Relaxed structures: Ta2Nb3VC3

One point defect at a time was put into Ta2Nb3VC3: V vacancy; Nb-on-Ta antisite (site 2 of 2). The perfect cell has 36 atoms. Its lattice was held, and the atoms relaxed.

Ta2Nb3VC3 (P3m1), relaxed in PBEsol:
{"group": "P3m1", "cell": {"a": 3.074, "c": 14.57}, "sites": [["C", "1a", 0, 0, 0.3314], ["C", "1a", 0, 0, 0.6739], ["C", "1a", 0, 0, 0.9907], ["Nb", "1b", "1/3", "2/3", 0.2456], ["Nb", "1b", "1/3", "2/3", 0.5875], ["Nb", "1c", "2/3", "1/3", 0.4172], ["Ta", "1c", "2/3", "1/3", 0.0766], ["Ta", "1c", "2/3", "1/3", 0.7592], ["V", "1b", "1/3", "2/3", 0.918]]}

Ta2Nb3VC3 (P3m1), relaxed in r2SCAN+SOC:
{"group": "P3m1", "cell": {"a": 3.093, "c": 14.654}, "sites": [["C", "1a", 0, 0, 0.3312], ["C", "1a", 0, 0, 0.6744], ["C", "1a", 0, 0, 0.9909], ["Nb", "1b", "1/3", "2/3", 0.2451], ["Nb", "1b", "1/3", "2/3", 0.5875], ["Nb", "1c", "2/3", "1/3", 0.4172], ["Ta", "1c", "2/3", "1/3", 0.0767], ["Ta", "1c", "2/3", "1/3", 0.7592], ["V", "1b", "1/3", "2/3", 0.9178]]}

A neutral V vacancy in Ta2Nb3VC3 (P3m1), 36-atom cell, relaxed in r2SCAN:
{"group": "P3m1", "cell": {"a": 6.187, "c": 14.656}, "sites": [["C", "1b", "1/3", "2/3", 0.0128], ["C", "1b", "1/3", "2/3", 0.3234], ["C", "1b", "1/3", "2/3", 0.6685], ["C", "3d", 0.3332, 0.1666, 0.6694], ["C", "3d", 0.3333, 0.1666, 0.3255], ["C", "3d", 0.3493, 0.1747, 0.0072], ["Nb", "1a", 0, 0, 0.413], ["Nb", "1a", 0, 0, 0.7558], ["Nb", "1c", "2/3", "1/3", 0.5835], ["Nb", "3d", 0.0014, 0.5007, 0.7557], ["Nb", "3d", 0.1665, 0.3329, 0.5831], ["Nb", "3d", 0.5003, 0.0006, 0.4115], ["Ta", "1c", "2/3", "1/3", 0.2379], ["Ta", "1c", "2/3", "1/3", 0.9154], ["Ta", "3d", 0.1641, 0.3281, 0.9289], ["Ta", "3d", 0.165, 0.3301, 0.2404], ["V", "3d", 0.5054, 0.0108, 0.0809]]}

A neutral V vacancy in Ta2Nb3VC3 (P3m1), 36-atom cell, relaxed in PBEsol:
{"group": "P3m1", "cell": {"a": 6.148, "c": 14.57}, "sites": [["C", "1b", "1/3", "2/3", 0.0131], ["C", "1b", "1/3", "2/3", 0.3239], ["C", "1b", "1/3", "2/3", 0.6684], ["C", "3d", 0.3331, 0.1666, 0.3256], ["C", "3d", 0.3332, 0.1666, 0.6693], ["C", "3d", 0.3476, 0.1738, 0.0081], ["Nb", "1a", 0, 0, 0.4125], ["Nb", "1a", 0, 0, 0.7553], ["Nb", "1c", "2/3", "1/3", 0.5836], ["Nb", "3d", 0.0014, 0.5007, 0.7552], ["Nb", "3d", 0.1664, 0.3327, 0.583], ["Nb", "3d", 0.5002, 0.0005, 0.4114], ["Ta", "1c", "2/3", "1/3", 0.2383], ["Ta", "1c", "2/3", "1/3", 0.9155], ["Ta", "3d", 0.1642, 0.3285, 0.9287], ["Ta", "3d", 0.1655, 0.3311, 0.2404], ["V", "3d", 0.5058, 0.0115, 0.0808]]}

A neutral V vacancy in Ta2Nb3VC3 (P3m1), 36-atom cell, relaxed in r2SCAN+SOC:
{"group": "P3m1", "cell": {"a": 6.185, "c": 14.654}, "sites": [["C", "1b", "1/3", "2/3", 0.0128], ["C", "1b", "1/3", "2/3", 0.3233], ["C", "1b", "1/3", "2/3", 0.6686], ["C", "3d", 0.3332, 0.1666, 0.6695], ["C", "3d", 0.3334, 0.1667, 0.3254], ["C", "3d", 0.3492, 0.1746, 0.0072], ["Nb", "1a", 0, 0, 0.4129], ["Nb", "1a", 0, 0, 0.7558], ["Nb", "1c", "2/3", "1/3", 0.5835], ["Nb", "3d", 0.0013, 0.5007, 0.7557], ["Nb", "3d", 0.1665, 0.3329, 0.5831], ["Nb", "3d", 0.5003, 0.0005, 0.4115], ["Ta", "1c", "2/3", "1/3", 0.238], ["Ta", "1c", "2/3", "1/3", 0.9155], ["Ta", "3d", 0.1641, 0.3282, 0.9289], ["Ta", "3d", 0.1651, 0.3301, 0.2404], ["V", "3d", 0.5054, 0.0108, 0.0809]]}

A neutral Nb-on-Ta antisite (site 2 of 2) in Ta2Nb3VC3 (P3m1), 36-atom cell, relaxed in r2SCAN:
{"group": "P3m1", "cell": {"a": 6.187, "c": 14.656}, "sites": [["C", "1a", 0, 0, 0.0091], ["C", "1a", 0, 0, 0.3257], ["C", "1a", 0, 0, 0.6686], ["C", "3d", 0, 0.5, 0.3256], ["C", "3d", 0.5001, 0.0002, 0.6686], ["C", "3d", 0.5007, 0.0015, 0.0095], ["Nb", "1b", "1/3", "2/3", 0.5827], ["Nb", "1b", "1/3", "2/3", 0.9234], ["Nb", "1c", "2/3", "1/3", 0.4125], ["Nb", "1c", "2/3", "1/3", 0.755], ["Nb", "3d", 0.1665, 0.3331, 0.7546], ["Nb", "3d", 0.1667, 0.3333, 0.4125], ["Nb", "3d", 0.3335, 0.1667, 0.5826], ["Ta", "1b", "1/3", "2/3", 0.2407], ["Ta", "3d", 0.3333, 0.1667, 0.2408], ["Ta", "3d", 0.3336, 0.1668, 0.9234], ["V", "1c", "2/3", "1/3", 0.0827], ["V", "3d", 0.1668, 0.3336, 0.0822]]}

A neutral Nb-on-Ta antisite (site 2 of 2) in Ta2Nb3VC3 (P3m1), 36-atom cell, relaxed in PBEsol:
{"group": "P3m1", "cell": {"a": 6.148, "c": 14.57}, "sites": [["C", "1c", "2/3", "1/3", 0.0093], ["C", "1c", "2/3", "1/3", 0.3261], ["C", "1c", "2/3", "1/3", 0.6685], ["C", "3d", 0.1667, 0.3333, 0.3261], ["C", "3d", 0.1668, 0.3335, 0.6685], ["C", "3d", 0.1672, 0.3345, 0.0096], ["Nb", "1a", 0, 0, 0.5828], ["Nb", "1a", 0, 0, 0.9236], ["Nb", "1b", "1/3", "2/3", 0.4125], ["Nb", "1b", "1/3", "2/3", 0.7546], ["Nb", "3d", 0.0002, 0.5001, 0.5827], ["Nb", "3d", 0.3333, 0.1667, 0.4125], ["Nb", "3d", 0.3336, 0.1668, 0.7542], ["Ta", "1a", 0, 0, 0.2408], ["Ta", "3d", 0.0002, 0.5001, 0.9234], ["Ta", "3d", 0.5, 0, 0.2409], ["V", "1b", "1/3", "2/3", 0.0824], ["V", "3d", 0.3331, 0.1665, 0.0819]]}

A neutral Nb-on-Ta antisite (site 2 of 2) in Ta2Nb3VC3 (P3m1), 36-atom cell, relaxed in r2SCAN+SOC:
{"group": "P3m1", "cell": {"a": 6.185, "c": 14.654}, "sites": [["C", "1c", "2/3", "1/3", 0.0091], ["C", "1c", "2/3", "1/3", 0.3256], ["C", "1c", "2/3", "1/3", 0.6686], ["C", "3d", 0.1666, 0.3333, 0.3256], ["C", "3d", 0.1668, 0.3335, 0.6686], ["C", "3d", 0.1674, 0.3348, 0.0096], ["Nb", "1a", 0, 0, 0.5827], ["Nb", "1a", 0, 0, 0.9234], ["Nb", "1b", "1/3", "2/3", 0.4125], ["Nb", "1b", "1/3", "2/3", 0.755], ["Nb", "3d", 0.0001, 0.5001, 0.5826], ["Nb", "3d", 0.3333, 0.1667, 0.4125], ["Nb", "3d", 0.3336, 0.1668, 0.7546], ["Ta", "1a", 0, 0, 0.2407], ["Ta", "3d", 0.0003, 0.5001, 0.9235], ["Ta", "3d", 0.5, 0, 0.2408], ["V", "1b", "1/3", "2/3", 0.0827], ["V", "3d", 0.333, 0.1665, 0.0822]]}
